Relaxed structures: Mn2Fe3Al3

In Mn2Fe3Al3, a fraction x of the Mn atoms was replaced by Cu. Every composition used one cell of 16 atoms with 4 of these sites, and the atoms and the lattice relaxed.

Mn2Fe3Al3 (Immm), relaxed in r2SCAN:
{"group": "Immm", "cell": {"a": 2.806, "b": 3.951, "c": 16.102}, "sites": [["Al", "2c", 0, 0, 0.5], ["Al", "4j", 0, 0.5, 0.3783], ["Fe", "2a", 0, 0, 0], ["Fe", "4j", 0, 0.5, 0.1325], ["Mn", "4i", 0, 0, 0.2534]]}

MnCuFe3Al3 (Imm2), spin-polarized, relaxed in PBEsol:
{"group": "Imm2", "cell": {"a": 2.855, "b": 4.03, "c": 16.139}, "sites": [["Al", "2a", 0, 0, 0.5013], ["Al", "2b", 0, 0.5, 0.3805], ["Al", "2b", 0, 0.5, 0.6214], ["Cu", "2a", 0, 0, 0.2456], ["Fe", "2a", 0, 0, 0.0011], ["Fe", "2b", 0, 0.5, 0.1321], ["Fe", "2b", 0, 0.5, 0.8709], ["Mn", "2a", 0, 0, 0.7471]]}

MnCuFe3Al3 (Imm2), spin-polarized, relaxed in r2SCAN (doubtful):
{"group": "Imm2", "cell": {"a": 2.747, "b": 4.317, "c": 17.366}, "sites": [["Al", "2a", 0, 0, 0.4977], ["Al", "2b", 0, 0.5, 0.3811], ["Al", "2b", 0, 0.5, 0.6283], ["Cu", "2a", 0, 0, 0.2487], ["Fe", "2a", 0, 0, 0.0039], ["Fe", "2b", 0, 0.5, 0.1221], ["Fe", "2b", 0, 0.5, 0.8714], ["Mn", "2a", 0, 0, 0.7468]]}

MnCu3Fe6Al6 (C2), spin-polarized, relaxed in PBEsol:
{"group": "C2", "cell": {"a": 4.926, "b": 16.209, "c": 4.926, "beta": 110.03}, "sites": [["Al", "2a", 0, 0.501, 0], ["Al", "2b", 0, 0.0017, 0.5], ["Al", "4c", 0.2443, 0.1217, 0.2537], ["Al", "4c", 0.2482, 0.3789, 0.752], ["Cu", "2a", 0, 0.2479, 0], ["Cu", "2b", 0, 0.2523, 0.5], ["Cu", "2b", 0, 0.7466, 0.5], ["Fe", "2a", 0, 0.0004, 0], ["Fe", "2b", 0, 0.5005, 0.5], ["Fe", "4c", 0.2394, 0.6296, 0.2401], ["Fe", "4c", 0.2423, 0.8725, 0.7494], ["Mn", "2a", 0, 0.7442, 0]]}

Cu2Fe3Al3 (Immm), spin-polarized, relaxed in PBEsol:
{"group": "Immm", "cell": {"a": 2.788, "b": 4.064, "c": 16.483}, "sites": [["Al", "2c", 0, 0, 0.5], ["Al", "4j", 0, 0.5, 0.3789], ["Cu", "4i", 0, 0, 0.2479], ["Fe", "2a", 0, 0, 0], ["Fe", "4j", 0, 0.5, 0.1252]]}

Cu2Fe3Al3 (Immm), spin-polarized, relaxed in r2SCAN (doubtful):
{"group": "Immm", "cell": {"a": 2.696, "b": 4.295, "c": 17.25}, "sites": [["Al", "2c", 0, 0, 0.5], ["Al", "4j", 0, 0.5, 0.3742], ["Cu", "4i", 0, 0, 0.2498], ["Fe", "2a", 0, 0, 0], ["Fe", "4j", 0, 0.5, 0.1257]]}
